Trigonal Au2GaSb from first principles

The starting structure is a calculated one from the Alexandria database (agm005117142).

The geometry is from PBEsol (our DFT code, 420 eV cutoff) under symmetry constraints. Values from the hybrid HSE06 (our DFT code) follow a separate relaxation.

Computing times, on virtual CPUs of a shared AMD EPYC server
Method | k-points | One run
PBEsol (our DFT code) | 11×11×11 | 43 s on 1 CPU
r2SCAN (our DFT code) | 11×11×11 | 79 s on 1 CPU
r2SCAN-L (VASP) | 11×11×11 | not given
HSE06 (our DFT code) | 9×9×9 | 42 s on 8 CPUs
HISS+SOC (our DFT code) | 9×9×9 | 2.9 min on 16 CPUs
One run is the wall time to compute the 4-atom cell from scratch, at fixed geometry with those k-points, plus any analysis of its bands, orbitals and charges, which differs between methods.

PBEsol: This metal's shear constants change too much with the k-mesh or smearing to give. The plasma energy is the unscreened one, from the bands' slopes on the Fermi surface, which was sampled on a fine grid of its own, and not on the k-mesh. It is not the plasmon's energy, which is shifted by transitions between bands. Among metals that have been measured, Drude fits to optical data mostly come within 10% of such values for simple and noble metals. They are up to about 40% lower for transition metals and their compounds, and lower still for strongly correlated ones. The mean over directions is a root mean square. Spin-orbit coupling can matter with Au: in tests on metals with 5d elements, it lowered the plasma energy by 5% typically and 17% at most. The resistivity is only the part that phonons cause in a perfect, ordered crystal, by the Boltzmann equation with harmonic phonons and no thermal expansion. In tests, half of 74 compounds measured 1.1 to 2 times r2SCAN's value, or 1.2 to 2.1 times PBEsol's, in part from their defects. A quarter measured more, carbides often several times as much, and a few about a third less than was computed. Spin-orbit coupling is left out, and can matter with Au: in tests with Ta, W, Re, Ir and Pt, leaving it out put the resistivity 4 to 36% low. The mean over directions is the inverse of the mean conductivity, and is near a polycrystal's value. HSE06 tends to make a metal's bands too wide and its moments too large, so a GGA is often nearer to measurement.

Trigonal, R3m (No. 160, hexagonal axes), with a = 3.890 Å, c = 19.120 Å
Ga 3a (0, 0, 0.5947)
Sb 3a (0, 0, 0.4238)
Au 3a (0, 0, 0.9997), 3a (0, 0, 0.8516)

Formation energy (eV/atom): PBEsol gives −0.094, HSE06 gives −0.063
Volume per atom (Å³): PBEsol gives 20.88, HSE06 gives 21.41
Resistivity from phonons at 300 K (mean over directions), in μΩ cm: PBEsol gives 15.9
Drude plasma energy (mean over directions), in eV: PBEsol gives 7.20

It has no band gap in PBEsol. It has none in HSE06 or HISS+SOC either.

At 0 K, PBEsol finds no imaginary vibration in a supercell of 256 atoms.